Relaxed structures: In3GaS6

In In3GaS6, every S atom was replaced by O, Se or Te. Each began in the structure of In3GaS6, and the atoms and the lattice relaxed within its symmetry.

In3GaS6 (R3), relaxed in r2SCAN+D3(BJ)-ATM:
{"group": "R3", "cell": {"a": 6.47, "c": 17.377}, "sites": [["Ga", "3a", 0, 0, 0.1489], ["In", "3a", 0, 0, 0.3582], ["In", "3a", 0, 0, 0.6444], ["In", "3a", 0, 0, 0.8536], ["S", "9b", 0.0038, 0.7102, 0.2474], ["S", "9b", 0.0138, 0.3687, 0.4176]]}

In3GaS6 (R3), relaxed in PBE0:
{"group": "R3", "cell": {"a": 6.473, "c": 17.379}, "sites": [["Ga", "3a", 0, 0, 0.1479], ["In", "3a", 0, 0, 0.359], ["In", "3a", 0, 0, 0.6432], ["In", "3a", 0, 0, 0.8544], ["S", "9b", 0.0034, 0.7112, 0.2475], ["S", "9b", 0.0156, 0.3697, 0.4177]]}

In3GaS6 (R3), relaxed in HSE06:
{"group": "R3", "cell": {"a": 6.478, "c": 17.394}, "sites": [["Ga", "3a", 0, 0, 0.8519], ["In", "3a", 0, 0, 0.1458], ["In", "3a", 0, 0, 0.3567], ["In", "3a", 0, 0, 0.6411], ["S", "9b", 0.0364, 0.3489, 0.9157], ["S", "9b", 0.0445, 0.67, 0.4192]]}

In3GaO6 (R3), relaxed in r2SCAN+D3(BJ)-ATM:
{"group": "R3", "cell": {"a": 5.371, "c": 14.193}, "sites": [["Ga", "3a", 0, 0, 0.8522], ["In", "3a", 0, 0, 0.1421], ["In", "3a", 0, 0, 0.3576], ["In", "3a", 0, 0, 0.6383], ["O", "9b", 0.0391, 0.3425, 0.9157], ["O", "9b", 0.0511, 0.6745, 0.4209]]}

In3GaO6 (R3), relaxed in PBE0:
{"group": "R3", "cell": {"a": 5.366, "c": 14.233}, "sites": [["Ga", "3a", 0, 0, 0.1478], ["In", "3a", 0, 0, 0.3611], ["In", "3a", 0, 0, 0.6424], ["In", "3a", 0, 0, 0.8574], ["O", "9b", 0.0073, 0.7167, 0.246], ["O", "9b", 0.0098, 0.3716, 0.4178]]}

In3GaO6 (R3), relaxed in HSE06:
{"group": "R3", "cell": {"a": 5.367, "c": 14.24}, "sites": [["Ga", "3a", 0, 0, 0.1479], ["In", "3a", 0, 0, 0.3611], ["In", "3a", 0, 0, 0.6425], ["In", "3a", 0, 0, 0.8573], ["O", "9b", 0.0073, 0.7167, 0.246], ["O", "9b", 0.0098, 0.3715, 0.4178]]}

In3GaSe6 (R3), relaxed in r2SCAN:
{"group": "R3", "cell": {"a": 6.828, "c": 18.377}, "sites": [["Ga", "3a", 0, 0, 0.8512], ["In", "3a", 0, 0, 0.147], ["In", "3a", 0, 0, 0.3558], ["In", "3a", 0, 0, 0.6421], ["Se", "9b", 0.0362, 0.3495, 0.9158], ["Se", "9b", 0.043, 0.6695, 0.4189]]}

In3GaSe6 (R3), relaxed in PBEsol:
{"group": "R3", "cell": {"a": 6.799, "c": 18.248}, "sites": [["Ga", "3a", 0, 0, 0.8517], ["In", "3a", 0, 0, 0.146], ["In", "3a", 0, 0, 0.3571], ["In", "3a", 0, 0, 0.6404], ["Se", "9b", 0.0393, 0.3515, 0.9161], ["Se", "9b", 0.046, 0.6691, 0.4189]]}

In3GaSe6 (R3), relaxed in r2SCAN+D3(BJ)-ATM:
{"group": "R3", "cell": {"a": 6.803, "c": 18.289}, "sites": [["Ga", "3a", 0, 0, 0.149], ["In", "3a", 0, 0, 0.3582], ["In", "3a", 0, 0, 0.6442], ["In", "3a", 0, 0, 0.8531], ["Se", "9b", 0.0028, 0.7096, 0.2478], ["Se", "9b", 0.0157, 0.3694, 0.4174]]}

In3GaSe6 (R3), relaxed in HSE06:
{"group": "R3", "cell": {"a": 6.815, "c": 18.315}, "sites": [["Ga", "3a", 0, 0, 0.1476], ["In", "3a", 0, 0, 0.3593], ["In", "3a", 0, 0, 0.6427], ["In", "3a", 0, 0, 0.8542], ["Se", "9b", 0.0025, 0.7114, 0.2479], ["Se", "9b", 0.0182, 0.3712, 0.4175]]}

In3GaTe6 (R3), relaxed in PBEsol:
{"group": "R3", "cell": {"a": 7.337, "c": 19.765}, "sites": [["Ga", "3a", 0, 0, 0.8518], ["In", "3a", 0, 0, 0.1463], ["In", "3a", 0, 0, 0.3568], ["In", "3a", 0, 0, 0.6405], ["Te", "9b", 0.0403, 0.3539, 0.9163], ["Te", "9b", 0.0459, 0.6689, 0.4186]]}

In3GaTe6 (R3), relaxed in r2SCAN+D3(BJ)-ATM:
{"group": "R3", "cell": {"a": 7.36, "c": 19.874}, "sites": [["Ga", "3a", 0, 0, 0.8499], ["In", "3a", 0, 0, 0.1483], ["In", "3a", 0, 0, 0.3549], ["In", "3a", 0, 0, 0.6427], ["Te", "9b", 0.0359, 0.3502, 0.9162], ["Te", "9b", 0.0413, 0.6689, 0.4185]]}

In3GaTe6 (R3), relaxed in HSE06:
{"group": "R3", "cell": {"a": 7.368, "c": 19.864}, "sites": [["Ga", "3a", 0, 0, 0.8531], ["In", "3a", 0, 0, 0.1455], ["In", "3a", 0, 0, 0.3576], ["In", "3a", 0, 0, 0.6407], ["Te", "9b", 0.0392, 0.3545, 0.9159], ["Te", "9b", 0.0449, 0.6689, 0.4185]]}

In3GaSe6 (R3), held on the lattice of In3GaS6, relaxed in r2SCAN:
{"group": "R3", "cell": {"a": 6.491, "c": 17.45}, "sites": [["Ga", "3a", 0, 0, 0.8485], ["In", "3a", 0, 0, 0.1477], ["In", "3a", 0, 0, 0.3566], ["In", "3a", 0, 0, 0.6382], ["Se", "9b", 0.0378, 0.3437, 0.9176], ["Se", "9b", 0.0423, 0.6685, 0.4187]]}

In3GaSe6 (R3), held on the lattice of In3GaS6, relaxed in PBEsol:
{"group": "R3", "cell": {"a": 6.463, "c": 17.332}, "sites": [["Ga", "3a", 0, 0, 0.1519], ["In", "3a", 0, 0, 0.3674], ["In", "3a", 0, 0, 0.6383], ["In", "3a", 0, 0, 0.8515], ["Se", "9b", 0.011, 0.3774, 0.4142], ["Se", "9b", 0.0478, 0.6706, 0.9161]]}

In3GaSe6 (R3), held on the lattice of In3GaS6, relaxed in r2SCAN+D3(BJ)-ATM:
{"group": "R3", "cell": {"a": 6.47, "c": 17.377}, "sites": [["Ga", "3a", 0, 0, 0.8481], ["In", "3a", 0, 0, 0.1481], ["In", "3a", 0, 0, 0.3568], ["In", "3a", 0, 0, 0.6377], ["Se", "9b", 0.0379, 0.3428, 0.9178], ["Se", "9b", 0.0418, 0.6679, 0.4186]]}

In3GaSe6 (R3), held on the lattice of In3GaS6, relaxed in HSE06:
{"group": "R3", "cell": {"a": 6.478, "c": 17.393}, "sites": [["Ga", "3a", 0, 0, 0.8496], ["In", "3a", 0, 0, 0.1467], ["In", "3a", 0, 0, 0.3588], ["In", "3a", 0, 0, 0.6361], ["Se", "9b", 0.0406, 0.346, 0.9179], ["Se", "9b", 0.0441, 0.6672, 0.4184]]}
